Relaxed structures from a DFT study of Cr on Sc's site in Sc2O3 (Ia-3)

They can include metastable forms and reference structures, such as a clean host or a free molecule. Learned potentials proposed many of the starting structures, and made any amorphous part.

A periodic cell (CrO48Sc31, charge +3), relaxed in r2SCAN:
80
Lattice="0 0 -9.8336 0 9.8336 0 9.8336 0 0" pbc="T T T"
Cr 0.01 0.015 -9.825
Sc 7.354 2.102 -9.825
Sc 2.483 2.83 -9.781
O 8.59 8.655 -9.124
O 3.548 1.299 -8.91
O 6.329 3.619 -8.903
O 1.384 6.266 -8.899
O 9.131 1.242 -8.66
O 5.858 6.326 -8.564
O 3.896 8.447 -8.551
O 1.176 9.127 -8.589
O 6.267 0.937 -8.453
O 0.925 3.547 -8.538
O 3.624 3.98 -8.438
O 8.546 5.928 -8.448
Sc 4.941 2.476 -7.716
Sc 0.009 7.358 -7.74
Sc 2.829 0.058 -7.353
Sc 2.116 4.943 -7.36
Sc 7.033 4.937 -7.372
Sc 7.729 9.814 -7.361
Sc 0.054 2.486 -7.004
Sc 4.893 7.368 -7.039
O 1.295 0.927 -6.286
O 8.558 3.977 -6.323
O 3.618 5.867 -6.302
O 8.895 8.446 -6.268
O 6.213 8.897 -6.335
O 3.978 1.4 -6.209
O 5.866 3.534 -6.216
O 0.93 6.332 -6.217
O 8.445 1.284 -5.937
O 1.396 3.627 -5.854
O 6.297 6.212 -5.871
O 3.508 8.561 -5.862
Sc 4.917 0.001 -4.92
Sc 2.475 2.117 -4.892
Sc 7.367 2.795 -4.94
Sc 4.916 4.917 -4.92
Sc 9.831 4.922 -4.917
Sc 2.462 7.034 -4.902
Sc 7.357 7.711 -4.943
Sc 9.83 9.832 -4.919
O 6.324 1.271 -3.977
O 3.535 3.619 -3.968
O 8.431 6.205 -3.981
O 1.387 8.546 -3.909
O 0.935 1.383 -3.566
O 8.898 3.502 -3.622
O 3.964 6.297 -3.624
O 5.854 8.436 -3.631
O 8.535 8.905 -3.552
O 3.619 0.933 -3.506
O 6.211 3.964 -3.539
O 1.273 5.86 -3.51
Sc 4.937 2.462 -2.8
Sc 9.777 7.353 -2.825
Sc 2.096 0.008 -2.479
Sc 2.795 4.895 -2.467
Sc 7.712 4.894 -2.478
Sc 7.009 9.779 -2.483
Sc 9.815 2.476 -2.107
Sc 4.894 7.357 -2.123
O 1.283 3.899 -1.39
O 6.205 5.854 -1.4
O 3.569 8.896 -1.391
O 5.931 1.387 -1.287
O 3.976 3.511 -1.275
O 8.903 6.281 -1.298
O 8.657 0.704 -1.243
O 0.721 8.584 -1.188
O 8.446 3.565 -0.942
O 3.499 6.215 -0.939
O 6.283 8.538 -0.931
O 1.241 1.175 -0.701
Sc 7.355 7.011 -0.056
Sc 4.917 4.92 -0.002
Sc 9.83 4.916 -0.002
Sc 2.468 7.733 -0.024
Sc 4.913 9.831 -0.003

A periodic cell (CrO48Sc31, charge +1, atomic moments summing to 1.8 μB), relaxed in r2SCAN:
80
Lattice="0 0 -9.8336 0 9.8336 0 9.8336 0 0" pbc="T T T"
Sc 7.388 2.078 -9.802
Sc 2.454 2.811 -9.797
O 8.546 8.632 -9.051
O 3.538 1.295 -8.904
O 6.321 3.625 -8.895
O 1.391 6.244 -8.903
O 8.997 1.321 -8.586
O 5.861 6.325 -8.561
O 3.928 8.448 -8.552
O 1.221 9.039 -8.566
O 0.932 3.551 -8.539
O 6.222 0.933 -8.437
O 3.624 3.977 -8.442
O 8.551 5.914 -8.445
Sc 0.02 7.4 -7.764
Sc 4.929 2.469 -7.719
Sc 2.798 0.028 -7.379
Sc 7.754 0.003 -7.393
Sc 2.107 4.934 -7.371
Sc 7.032 4.932 -7.379
Sc 0.021 2.46 -7.03
Sc 4.904 7.381 -7.04
O 1.294 0.937 -6.286
O 8.551 3.977 -6.322
O 3.624 5.864 -6.309
O 8.899 8.45 -6.254
O 6.211 8.898 -6.329
O 3.969 1.393 -6.211
O 5.862 3.532 -6.209
O 0.932 6.331 -6.22
O 8.444 1.285 -5.89
O 1.397 3.629 -5.857
O 6.301 6.209 -5.867
O 3.511 8.556 -5.867
Sc 0.001 0 -4.918
Sc 4.917 0 -4.918
Sc 2.461 2.113 -4.896
Sc 7.375 2.8 -4.929
Sc 0 4.915 -4.918
Sc 4.915 4.916 -4.92
Sc 2.457 7.031 -4.914
Sc 7.371 7.722 -4.94
O 6.323 1.276 -3.971
O 3.53 3.625 -3.97
O 8.435 6.203 -3.984
O 1.39 8.544 -3.95
O 0.934 1.385 -3.579
O 8.898 3.5 -3.62
O 3.969 6.301 -3.628
O 5.86 8.438 -3.63
O 8.539 8.899 -3.552
O 3.621 0.935 -3.51
O 6.209 3.97 -3.531
O 1.279 5.86 -3.516
Sc 4.929 2.453 -2.803
Sc 9.807 7.378 -2.806
Sc 2.795 4.9 -2.461
Sc 7.728 4.899 -2.468
Sc 2.075 9.826 -2.452
Sc 7.032 9.797 -2.46
Sc 9.805 2.438 -2.079
Sc 4.904 7.367 -2.117
O 1.28 3.914 -1.391
O 6.208 5.856 -1.399
O 3.607 8.901 -1.401
O 8.604 0.799 -1.276
O 5.904 1.386 -1.288
O 3.969 3.507 -1.279
O 8.899 6.284 -1.298
O 0.843 8.512 -1.253
O 8.438 3.588 -0.934
O 3.507 6.208 -0.946
O 6.296 8.536 -0.935
O 1.277 1.198 -0.778
Cr 9.831 0.003 -0.004
Sc 4.916 4.918 -0.003
Sc 9.83 4.916 -0.002
Sc 7.381 7.026 -0.036
Sc 2.443 7.753 -0.033
Sc 4.918 9.83 -0.003

A periodic cell (CrO48Sc31, charge -1, atomic moments summing to 3.5 μB), relaxed in r2SCAN:
80
Lattice="0 0 -9.8336 0 9.8336 0 9.8336 0 0" pbc="T T T"
Sc 7.379 7.028 -9.822
Sc 2.428 7.754 -9.822
O 3.526 1.289 -8.898
O 6.316 3.618 -8.905
O 1.391 6.196 -8.902
O 8.38 8.49 -8.832
O 8.922 1.347 -8.577
O 0.936 3.52 -8.549
O 5.843 6.298 -8.541
O 3.994 8.442 -8.546
O 6.213 0.934 -8.446
O 3.634 3.983 -8.436
O 8.54 5.824 -8.445
O 1.305 8.846 -8.387
Sc 4.92 2.452 -7.739
Sc 9.827 7.384 -7.737
Sc 2.102 4.914 -7.382
Sc 7.02 4.909 -7.385
Sc 2.801 9.821 -7.387
Sc 7.738 9.807 -7.401
Sc 0.001 2.435 -7.046
Sc 4.921 7.379 -7.023
O 1.291 0.936 -6.314
O 8.545 3.971 -6.318
O 3.625 5.855 -6.31
O 6.205 8.895 -6.306
O 3.984 1.394 -6.21
O 5.853 3.521 -6.209
O 0.934 6.301 -6.206
O 8.902 8.432 -6.186
O 8.443 1.29 -5.866
O 1.391 3.623 -5.862
O 6.311 6.203 -5.853
O 3.524 8.54 -5.851
Sc 4.915 -0.001 -4.919
Sc 9.832 0 -4.92
Sc 2.457 2.102 -4.926
Sc 7.383 2.808 -4.919
Sc 4.915 4.917 -4.919
Sc 9.832 4.916 -4.92
Sc 2.448 7.025 -4.918
Sc 7.375 7.731 -4.914
O 6.306 1.293 -3.988
O 3.519 3.63 -3.985
O 8.44 6.21 -3.976
O 1.387 8.543 -3.973
O 0.929 1.4 -3.653
O 8.898 3.532 -3.632
O 3.978 6.312 -3.63
O 5.848 8.439 -3.629
O 3.626 0.939 -3.532
O 6.206 3.978 -3.528
O 1.285 5.861 -3.52
O 8.54 8.896 -3.525
Sc 4.91 2.455 -2.816
Sc 9.831 7.397 -2.791
Sc 7.031 0.012 -2.452
Sc 2.812 4.925 -2.453
Sc 7.729 4.918 -2.457
Sc 2.093 0.025 -2.438
Sc 0.004 2.449 -2.101
Sc 4.91 7.381 -2.101
O 8.526 0.987 -1.451
O 1.291 4.009 -1.394
O 6.197 5.85 -1.402
O 3.619 8.9 -1.391
O 5.838 1.391 -1.293
O 3.987 3.535 -1.298
O 8.894 6.312 -1.29
O 0.909 8.486 -1.261
O 1.452 1.343 -1.006
O 8.44 3.636 -0.936
O 3.515 6.216 -0.933
O 6.305 8.543 -0.941
Cr 0 0 -0.002
Sc 4.916 0 -0.002
Sc 7.403 2.079 -0.017
Sc 2.452 2.806 -0.017
Sc -0.001 4.916 -0.003
Sc 4.915 4.916 -0.003

A periodic cell (CrO48Sc31, atomic moments summing to 2.7 μB), relaxed in r2SCAN:
80
Lattice="0 0 -9.8336 0 9.8336 0 9.8336 0 0" pbc="T T T"
Sc 7.398 2.073 -9.823
Sc 2.446 2.799 -9.822
O 8.499 8.578 -8.967
O 3.535 1.293 -8.902
O 6.318 3.623 -8.898
O 1.393 6.224 -8.905
O 8.961 1.334 -8.579
O 5.857 6.32 -8.553
O 0.933 3.538 -8.542
O 3.957 8.444 -8.549
O 1.255 8.963 -8.504
O 6.223 0.93 -8.442
O 3.624 3.979 -8.44
O 8.544 5.878 -8.447
Sc 0.012 7.401 -7.764
Sc 4.925 2.46 -7.733
Sc 2.798 0.011 -7.391
Sc 2.102 4.927 -7.374
Sc 7.026 4.923 -7.383
Sc 7.76 9.821 -7.403
Sc 0.012 2.446 -7.036
Sc 4.91 7.381 -7.03
O 1.292 0.933 -6.299
O 8.549 3.975 -6.323
O 3.625 5.86 -6.309
O 6.211 8.896 -6.322
O 3.977 1.394 -6.211
O 5.856 3.527 -6.211
O 0.935 6.321 -6.213
O 8.902 8.439 -6.227
O 8.443 1.288 -5.879
O 1.394 3.626 -5.857
O 6.306 6.207 -5.86
O 3.512 8.55 -5.862
Sc 4.915 -0.001 -4.919
Sc 9.832 0 -4.92
Sc 2.46 2.103 -4.911
Sc 7.379 2.806 -4.925
Sc 4.915 4.917 -4.919
Sc 9.832 4.917 -4.92
Sc 2.452 7.028 -4.913
Sc 7.372 7.73 -4.929
O 6.318 1.284 -3.977
O 3.524 3.626 -3.979
O 8.436 6.206 -3.981
O 1.388 8.546 -3.96
O 0.93 1.393 -3.61
O 8.896 3.512 -3.624
O 3.975 6.306 -3.629
O 5.855 8.439 -3.628
O 3.621 0.937 -3.517
O 6.206 3.973 -3.529
O 1.282 5.857 -3.516
O 8.539 8.899 -3.539
Sc 4.92 2.453 -2.809
Sc 9.82 7.386 -2.801
Sc 2.806 4.91 -2.456
Sc 7.728 4.905 -2.464
Sc 2.072 0.011 -2.436
Sc 7.034 9.821 -2.448
Sc 9.819 2.432 -2.074
Sc 4.906 7.373 -2.107
O 1.287 3.954 -1.392
O 6.206 5.855 -1.398
O 3.61 8.904 -1.396
O 8.576 0.871 -1.334
O 5.875 1.39 -1.291
O 3.973 3.512 -1.286
O 8.896 6.294 -1.296
O 0.872 8.498 -1.26
O 1.331 1.253 -0.869
O 8.438 3.609 -0.933
O 3.513 6.211 -0.94
O 6.296 8.54 -0.938
Cr 0 0.001 -0.002
Sc 4.916 0 -0.002
Sc 4.915 4.916 -0.003
Sc 9.832 4.916 -0.002
Sc 7.385 7.034 -0.016
Sc 2.433 7.76 -0.016

A periodic cell (CrO48Sc31, charge +2, atomic moments summing to 0.9 μB), relaxed in r2SCAN:
80
Lattice="0 0 -9.8336 0 9.8336 0 9.8336 0 0" pbc="T T T"
Sc 7.376 2.087 -9.797
Sc 2.469 2.828 -9.791
O 8.545 8.622 -9.061
O 3.538 1.302 -8.908
O 6.327 3.622 -8.899
O 1.375 6.281 -8.904
O 9.037 1.286 -8.61
O 5.85 6.329 -8.56
O 3.894 8.448 -8.552
O 1.169 9.133 -8.593
O 0.931 3.567 -8.539
O 6.233 0.935 -8.439
O 3.622 3.989 -8.438
O 8.539 5.911 -8.447
Sc 9.818 7.371 -7.754
Sc 4.929 2.479 -7.726
Sc 2.823 0.055 -7.359
Sc 2.104 4.946 -7.364
Sc 7.021 4.936 -7.371
Sc 7.747 9.829 -7.381
Sc 0.032 2.471 -7.027
Sc 4.895 7.379 -7.034
O 1.294 0.93 -6.294
O 8.55 3.98 -6.326
O 3.617 5.87 -6.304
O 8.896 8.447 -6.253
O 6.206 8.899 -6.329
O 3.974 1.401 -6.214
O 5.857 3.534 -6.214
O 0.924 6.335 -6.219
O 8.443 1.291 -5.905
O 1.398 3.632 -5.856
O 6.297 6.216 -5.864
O 3.504 8.563 -5.859
Sc 4.915 0.003 -4.92
Sc 9.827 0.004 -4.922
Sc 2.466 2.119 -4.9
Sc 7.37 2.806 -4.933
Sc 4.912 4.92 -4.919
Sc 9.832 4.918 -4.921
Sc 2.456 7.032 -4.906
Sc 7.358 7.726 -4.941
O 6.322 1.278 -3.977
O 3.529 3.624 -3.975
O 8.43 6.21 -3.982
O 1.385 8.548 -3.928
O 0.931 1.391 -3.582
O 8.901 3.504 -3.618
O 3.968 6.304 -3.625
O 5.85 8.44 -3.626
O 3.62 0.942 -3.511
O 6.21 3.972 -3.535
O 1.274 5.858 -3.513
O 8.534 8.91 -3.544
Sc 4.932 2.463 -2.806
Sc 9.788 7.362 -2.818
Sc 2.089 0.01 -2.473
Sc 2.804 4.902 -2.469
Sc 7.718 4.896 -2.474
Sc 7.005 9.786 -2.475
Sc 9.829 2.467 -2.087
Sc 4.898 7.362 -2.116
O 1.284 3.921 -1.396
O 6.203 5.853 -1.403
O 3.588 8.904 -1.399
O 5.924 1.39 -1.287
O 3.976 3.512 -1.279
O 8.895 6.278 -1.301
O 8.648 0.718 -1.242
O 0.784 8.562 -1.226
O 8.446 3.567 -0.936
O 3.499 6.219 -0.939
O 6.279 8.539 -0.934
O 1.273 1.208 -0.764
Cr 0.012 -0.001 -0.012
Sc 4.913 0.006 -0.003
Sc 4.915 4.92 -0.004
Sc 9.829 4.92 -0.004
Sc 7.359 7.024 -0.045
Sc 2.462 7.744 -0.04

A periodic cell (CrO48Sc31, charge +3), relaxed in r2SCAN:
80
Lattice="0 0 -9.8336 0 9.8336 0 9.8336 0 0" pbc="T T T"
O 6.304 3.632 -8.88
O 1.388 6.272 -8.865
O 8.52 8.551 -8.888
O 3.283 1.096 -8.611
O 8.891 1.394 -8.554
O 0.921 3.568 -8.563
O 5.835 6.336 -8.557
O 3.928 8.512 -8.512
O 6.172 0.946 -8.44
O 3.62 3.893 -8.435
O 8.535 5.865 -8.428
O 1.446 9.027 -8.296
Sc 4.943 2.467 -7.678
Sc 9.797 7.322 -7.69
Cr 2.719 0.001 -7.375
Sc 7.731 0 -7.378
Sc 2.117 4.917 -7.378
Sc 7.019 4.918 -7.377
Sc 9.795 2.515 -7.066
Sc 4.94 7.366 -7.073
O 1.444 0.809 -6.461
O 8.534 3.97 -6.324
O 3.619 5.938 -6.321
O 6.172 8.886 -6.316
O 3.924 1.319 -6.244
O 5.835 3.499 -6.197
O 0.92 6.265 -6.194
O 8.89 8.44 -6.2
O 3.282 8.735 -6.144
O 8.52 1.283 -5.868
O 1.388 3.562 -5.892
O 6.305 6.201 -5.873
Sc 4.974 0.046 -4.911
Sc 2.5 2.127 -4.896
Sc 7.391 2.801 -4.917
Sc 4.923 4.936 -4.917
Sc 9.825 4.891 -4.907
Sc 2.393 6.982 -4.9
Sc 7.372 7.7 -4.919
Sc 9.81 9.792 -4.873
O 6.32 1.277 -4.003
O 3.528 3.629 -3.986
O 8.453 6.201 -3.975
O 1.436 8.54 -3.988
O 0.965 1.384 -3.676
O 8.889 3.511 -3.635
O 3.96 6.327 -3.643
O 5.85 8.453 -3.639
O 3.657 0.934 -3.543
O 6.204 3.975 -3.536
O 1.295 5.848 -3.535
O 8.564 8.891 -3.519
Sc 4.926 2.467 -2.797
Sc 0.006 7.363 -2.784
Sc 2.142 0.001 -2.463
Sc 7.034 0 -2.46
Sc 2.814 4.915 -2.461
Sc 7.716 4.919 -2.46
Sc 0.005 2.472 -2.139
Sc 4.924 7.366 -2.125
O 8.564 0.945 -1.402
O 1.294 3.987 -1.386
O 6.202 5.859 -1.385
O 3.655 8.9 -1.381
O 5.85 1.382 -1.28
O 3.961 3.506 -1.277
O 8.891 6.325 -1.287
O 0.966 8.452 -1.247
O 1.434 1.293 -0.936
O 8.452 3.633 -0.948
O 3.526 6.205 -0.937
O 6.319 8.557 -0.918
Sc 9.811 0.042 -0.046
Sc 7.373 2.133 -0.003
Sc 2.392 2.85 -0.025
Sc 4.922 4.9 -0.004
Sc 9.822 4.943 -0.013
Sc 7.393 7.032 -0.004
Sc 2.5 7.709 -0.023
Sc 4.972 9.787 -0.011

A periodic cell (CrO48Sc31, charge +1, atomic moments summing to 1.8 μB), relaxed in r2SCAN:
80
Lattice="0 0 -9.8336 0 9.8336 0 9.8336 0 0" pbc="T T T"
Sc 7.38 2.115 -9.832
Sc 2.442 2.811 -9.826
Sc 7.39 7.028 -9.831
Sc 2.486 7.739 -9.826
Sc 4.934 9.823 -9.82
O 6.317 3.632 -8.889
O 1.401 6.234 -8.882
O 8.501 8.55 -8.894
O 3.405 1.187 -8.739
O 8.901 1.397 -8.543
O 0.939 3.539 -8.548
O 5.844 6.329 -8.548
O 3.97 8.504 -8.507
O 6.203 0.943 -8.438
O 3.632 3.947 -8.434
O 8.551 5.87 -8.426
O 1.411 8.969 -8.358
Sc 4.922 2.45 -7.704
Sc 0.016 7.369 -7.711
Sc 2.118 4.916 -7.373
Sc 7.028 4.917 -7.373
Cr 2.793 9.827 -7.38
Sc 7.743 9.831 -7.374
Sc 0.018 2.458 -7.036
Sc 4.921 7.382 -7.043
O 1.409 0.862 -6.396
O 8.552 3.964 -6.322
O 3.632 5.887 -6.31
O 6.203 8.886 -6.309
O 3.972 1.327 -6.241
O 5.845 3.505 -6.201
O 0.938 6.292 -6.2
O 8.9 8.431 -6.205
O 3.405 8.641 -6.007
O 8.499 1.279 -5.856
O 1.403 3.597 -5.866
O 6.315 6.2 -5.856
Sc 4.933 0.009 -4.929
Sc 2.486 2.088 -4.928
Sc 7.391 2.803 -4.92
Sc 0.005 4.901 -4.915
Sc 4.925 4.923 -4.914
Sc 2.438 7.019 -4.919
Sc 7.381 7.715 -4.914
Sc 0.021 9.802 -4.92
O 6.315 1.28 -3.997
O 3.532 3.62 -3.985
O 8.456 6.201 -3.974
O 1.418 8.536 -3.965
O 0.954 1.385 -3.659
O 8.903 3.514 -3.63
O 3.977 6.325 -3.637
O 5.858 8.44 -3.628
O 3.645 0.928 -3.536
O 6.215 3.973 -3.527
O 1.301 5.848 -3.53
O 8.566 8.9 -3.528
Sc 4.925 2.458 -2.811
Sc 0.01 7.37 -2.796
Sc 2.127 0 -2.458
Sc 2.823 4.913 -2.458
Sc 7.73 4.914 -2.458
Sc 7.03 9.832 -2.458
Sc 0.01 2.46 -2.118
Sc 4.925 7.372 -2.104
O 8.564 0.933 -1.388
O 1.302 3.979 -1.382
O 6.215 5.855 -1.388
O 3.646 8.904 -1.377
O 5.857 1.393 -1.285
O 3.977 3.504 -1.277
O 8.902 6.314 -1.285
O 0.954 8.446 -1.255
O 1.419 1.296 -0.947
O 8.455 3.628 -0.94
O 3.532 6.209 -0.931
O 6.316 8.552 -0.918
Sc 0.017 0.029 -0.001
Sc 0.004 4.928 -0.001
Sc 4.925 4.907 0

A periodic cell (CrO48Sc31, charge -1, atomic moments summing to 3.4 μB), relaxed in r2SCAN:
80
Lattice="0 0 -9.8336 0 9.8336 0 9.8336 0 0" pbc="T T T"
Sc 0.012 0.006 -9.83
Sc 4.901 0.008 -9.805
Sc 4.912 4.928 -9.828
Sc 7.37 7.03 -9.83
Sc 2.468 7.749 -9.807
O 3.628 1.387 -9.054
O 6.303 3.629 -8.901
O 1.39 6.21 -8.897
O 8.44 8.546 -8.897
O 8.897 1.397 -8.552
O 0.93 3.533 -8.55
O 5.847 6.323 -8.543
O 3.936 8.483 -8.502
O 6.224 0.935 -8.438
O 3.619 4.002 -8.447
O 8.539 5.854 -8.441
O 1.266 8.896 -8.44
Sc 4.885 2.426 -7.747
Sc 0.008 7.381 -7.725
Sc 7.735 -0.001 -7.378
Sc 2.101 4.917 -7.378
Sc 7.008 4.917 -7.378
Cr 2.657 9.827 -7.378
Sc 0.009 2.451 -7.032
Sc 4.883 7.408 -7.005
O 1.268 0.935 -6.317
O 8.539 3.981 -6.313
O 3.619 5.832 -6.309
O 6.224 8.898 -6.317
O 3.94 1.354 -6.249
O 5.848 3.514 -6.21
O 0.929 6.301 -6.205
O 8.897 8.435 -6.203
O 8.442 1.288 -5.859
O 1.39 3.624 -5.859
O 6.303 6.205 -5.854
O 3.629 8.449 -5.696
Sc 2.468 2.085 -4.95
Sc 7.369 2.804 -4.927
Sc 0.001 4.913 -4.918
Sc 4.912 4.907 -4.926
Sc 2.472 7.016 -4.912
Sc 7.37 7.726 -4.916
Sc 0.014 9.827 -4.925
Sc 4.903 9.828 -4.95
O 6.316 1.292 -3.979
O 3.521 3.617 -3.992
O 8.44 6.204 -3.979
O 1.388 8.538 -3.969
O 0.941 1.39 -3.636
O 8.891 3.522 -3.634
O 3.988 6.282 -3.612
O 5.872 8.442 -3.623
O 3.63 0.943 -3.53
O 6.208 3.978 -3.528
O 1.283 5.849 -3.518
O 8.549 8.893 -3.526
Sc 4.92 2.452 -2.813
Sc 0.002 7.377 -2.806
Sc 2.112 0.002 -2.462
Sc 7.023 0.001 -2.46
Sc 2.814 4.915 -2.461
Sc 7.724 4.917 -2.46
Sc 0.002 2.458 -2.116
Sc 4.919 7.382 -2.109
O 8.55 0.942 -1.396
O 1.282 3.985 -1.404
O 6.207 5.856 -1.393
O 3.628 8.893 -1.391
O 5.872 1.394 -1.298
O 3.989 3.552 -1.309
O 8.892 6.311 -1.288
O 0.942 8.444 -1.287
O 1.386 1.294 -0.952
O 8.44 3.63 -0.944
O 3.52 6.217 -0.931
O 6.314 8.542 -0.942
Sc 7.371 2.108 -0.004
Sc 2.471 2.817 -0.01
Sc -0.001 4.92 -0.002

A periodic cell (CrO48Sc31, atomic moments summing to 2.7 μB), relaxed in r2SCAN:
80
Lattice="0 0 -9.8336 0 9.8336 0 9.8336 0 0" pbc="T T T"
Sc 0.038 0.018 -9.814
Sc 4.911 0.021 -9.817
Sc 2.457 2.812 -9.826
Sc 0.005 4.924 -9.833
Sc 7.384 7.032 -9.826
Sc 2.475 7.753 -9.81
O 3.464 1.274 -8.875
O 6.315 3.631 -8.895
O 1.406 6.218 -8.892
O 8.482 8.55 -8.895
O 8.904 1.396 -8.541
O 0.938 3.534 -8.545
O 5.844 6.327 -8.542
O 3.98 8.517 -8.488
O 6.214 0.941 -8.44
O 3.632 3.977 -8.438
O 8.55 5.865 -8.433
O 1.366 8.925 -8.402
Sc 4.909 2.443 -7.734
Sc 0.035 7.387 -7.721
Sc 2.112 4.916 -7.373
Sc 7.028 4.917 -7.374
Cr 2.844 9.832 -7.375
Sc 7.742 9.83 -7.374
Sc 0.034 2.443 -7.027
Sc 4.909 7.388 -7.015
O 1.366 0.903 -6.347
O 3.981 1.311 -6.262
O 8.55 3.967 -6.317
O 3.632 5.856 -6.308
O 6.214 8.887 -6.307
O 5.844 3.505 -6.207
O 0.939 6.298 -6.202
O 8.905 8.432 -6.207
O 8.481 1.279 -5.855
O 1.406 3.613 -5.856
O 6.314 6.2 -5.851
O 3.464 8.556 -5.874
Sc 2.475 2.077 -4.94
Sc 7.385 2.799 -4.925
Sc 0.005 4.906 -4.917
Sc 4.922 4.914 -4.915
Sc 2.456 7.019 -4.919
Sc 7.386 7.723 -4.913
Sc 0.038 9.812 -4.935
Sc 4.91 9.81 -4.931
O 6.312 1.279 -3.991
O 3.532 3.615 -3.989
O 8.45 6.201 -3.975
O 1.403 8.534 -3.957
O 0.951 1.389 -3.649
O 8.9 3.515 -3.631
O 3.985 6.31 -3.626
O 5.862 8.433 -3.624
O 3.638 0.929 -3.537
O 6.216 3.972 -3.527
O 1.292 5.845 -3.52
O 8.559 8.897 -3.528
Sc 4.923 2.454 -2.817
Sc 0.009 7.373 -2.801
Sc 2.117 -0.001 -2.457
Sc 7.032 -0.001 -2.457
Sc 2.821 4.914 -2.457
Sc 7.731 4.914 -2.458
Sc 0.008 2.456 -2.113
Sc 4.923 7.376 -2.098
O 8.558 0.935 -1.386
O 1.292 3.983 -1.394
O 6.216 5.856 -1.389
O 3.638 8.903 -1.376
O 5.862 1.4 -1.29
O 3.984 3.519 -1.288
O 8.898 6.313 -1.285
O 0.95 8.443 -1.266
O 1.403 1.298 -0.956
O 8.45 3.628 -0.94
O 3.532 6.215 -0.927
O 6.313 8.552 -0.924
Sc 7.386 2.108 0
Sc 4.922 4.917 0.001

A periodic cell (CrO48Sc31, charge +2, atomic moments summing to 0.9 μB), relaxed in r2SCAN:
80
Lattice="0 0 -9.8336 0 9.8336 0 9.8336 0 0" pbc="T T T"
O 6.307 3.631 -8.884
O 1.391 6.247 -8.876
O 8.504 8.553 -8.892
O 3.282 1.127 -8.641
O 8.886 1.396 -8.55
O 0.923 3.554 -8.557
O 5.843 6.324 -8.553
O 3.97 8.495 -8.53
O 6.174 0.947 -8.441
O 3.623 3.907 -8.435
O 8.543 5.874 -8.429
O 1.43 8.983 -8.334
Sc 4.931 2.46 -7.677
Sc 9.825 7.353 -7.703
Cr 2.73 0.002 -7.375
Sc 7.729 -0.001 -7.378
Sc 2.116 4.917 -7.379
Sc 7.027 4.917 -7.378
Sc 9.823 2.482 -7.053
Sc 4.929 7.373 -7.076
O 1.43 0.853 -6.42
O 8.542 3.961 -6.324
O 3.622 5.924 -6.321
O 6.174 8.885 -6.314
O 3.968 1.337 -6.225
O 5.843 3.512 -6.201
O 0.921 6.278 -6.199
O 8.886 8.438 -6.204
O 3.281 8.705 -6.113
O 8.503 1.281 -5.864
O 1.391 3.588 -5.881
O 6.307 6.201 -5.87
Sc 4.956 0.04 -4.92
Sc 2.492 2.114 -4.916
Sc 7.387 2.801 -4.92
Sc 4.921 4.934 -4.917
Sc 9.824 4.896 -4.914
Sc 2.402 7.001 -4.915
Sc 7.371 7.706 -4.919
Sc 9.829 9.801 -4.9
O 6.313 1.276 -4.002
O 3.53 3.631 -3.983
O 8.449 6.203 -3.974
O 1.423 8.539 -3.979
O 0.957 1.386 -3.67
O 8.889 3.513 -3.636
O 3.96 6.332 -3.646
O 5.852 8.45 -3.635
O 3.646 0.932 -3.54
O 6.204 3.975 -3.534
O 1.293 5.853 -3.537
O 8.563 8.897 -3.529
Sc 4.921 2.464 -2.803
Sc 0.001 7.37 -2.787
Sc 2.129 0.001 -2.463
Sc 7.035 0 -2.46
Sc 2.811 4.916 -2.461
Sc 7.718 4.918 -2.46
Sc 0.001 2.465 -2.135
Sc 4.92 7.369 -2.119
O 8.563 0.938 -1.392
O 1.292 3.981 -1.383
O 6.203 5.859 -1.387
O 3.645 8.903 -1.385
O 5.851 1.386 -1.285
O 3.961 3.501 -1.275
O 8.89 6.32 -1.286
O 0.958 8.45 -1.253
O 1.422 1.294 -0.945
O 8.449 3.631 -0.947
O 3.529 6.203 -0.939
O 6.312 8.557 -0.92
Sc 9.83 0.033 -0.02
Sc 7.372 2.127 -0.002
Sc 2.402 2.83 -0.009
Sc 4.921 4.901 -0.004
Sc 9.823 4.937 -0.006
Sc 7.389 7.032 -0.002
Sc 2.493 7.723 -0.004
Sc 4.953 9.794 -0.002
